Relaxed structures: Al2PAs

Films of Al2PAs with (11-20) faces were cut to different thicknesses. Each has the bulk's composition, and bare surfaces. The in-plane lattice was held at the bulk's, and all atoms relaxed.

The (11-20) surface of Al2PAs (P3m1), 6.0 Å film, relaxed in PBE (GPAW):
12
Lattice="6.5181 0 0 0 6.8701 0 0 0 16.967" pbc="T T F"
As 5.67 3.6 6.234
P 2.399 1.037 6.381
Al 0.176 1.502 6.873
Al 3.393 3.071 6.914
Al 3.046 0.066 8.484
Al 6.424 4.452 8.484
P 2.356 4.572 8.484
As 5.595 6.839 8.484
Al 0.176 1.502 10.094
Al 3.393 3.071 10.053
P 2.399 1.037 10.586
As 5.67 3.6 10.733

The (11-20) surface of Al2PAs (P3m1), 7.9 Å film, relaxed in PBE (GPAW):
16
Lattice="6.5181 0 0 0 6.8701 0 0 0 18.9506" pbc="T T F"
As 5.68 3.561 6.186
P 2.411 1.075 6.422
Al 0.207 1.534 6.988
Al 3.451 3.064 7.025
Al 6.47 4.512 8.337
Al 3.098 0.021 8.425
P 2.37 4.577 8.491
As 5.619 6.846 8.519
As 5.619 3.411 10.432
P 2.37 1.142 10.46
Al 3.098 3.456 10.525
Al 6.47 1.077 10.614
Al 3.451 6.499 11.926
Al 0.207 4.97 11.963
P 2.411 4.51 12.529
As 5.68 0.126 12.764

The (11-20) surface of Al2PAs (P3m1), 9.9 Å film, relaxed in PBE (GPAW):
20
Lattice="6.5181 0 0 0 6.8701 0 0 0 20.9341" pbc="T T F"
As 5.696 3.583 6.209
P 2.435 1.074 6.432
Al 0.225 1.541 6.951
Al 3.47 3.062 7.029
Al 3.115 0.027 8.448
Al 6.486 4.511 8.374
As 5.625 6.836 8.444
P 2.383 4.587 8.491
P 2.384 1.125 10.467
Al 6.495 1.109 10.467
Al 3.13 3.428 10.467
As 5.641 3.438 10.467
P 2.383 4.587 12.443
Al 3.115 0.027 12.486
As 5.625 6.836 12.491
Al 6.486 4.511 12.56
Al 3.47 3.062 13.905
Al 0.225 1.541 13.983
P 2.435 1.074 14.502
As 5.696 3.583 14.725

The (11-20) surface of Al2PAs (P3m1), 11.9 Å film, relaxed in PBE (GPAW):
24
Lattice="6.5181 0 0 0 6.8701 0 0 0 22.9176" pbc="T T F"
As 5.705 3.58 6.18
P 2.442 1.081 6.45
Al 0.229 1.546 6.959
Al 3.485 3.072 7.031
Al 6.504 4.522 8.333
Al 3.13 0.021 8.456
P 2.396 4.585 8.503
As 5.639 6.842 8.464
As 5.644 3.427 10.402
P 2.391 1.133 10.47
Al 6.507 1.113 10.496
Al 3.145 3.428 10.489
Al 6.507 4.548 12.422
P 2.391 4.568 12.448
Al 3.145 6.863 12.429
As 5.644 6.862 12.515
P 2.396 1.15 14.415
As 5.639 3.407 14.454
Al 3.13 3.456 14.462
Al 6.504 1.087 14.584
Al 3.485 6.507 15.887
Al 0.229 4.981 15.959
P 2.442 4.516 16.467
As 5.705 0.144 16.737
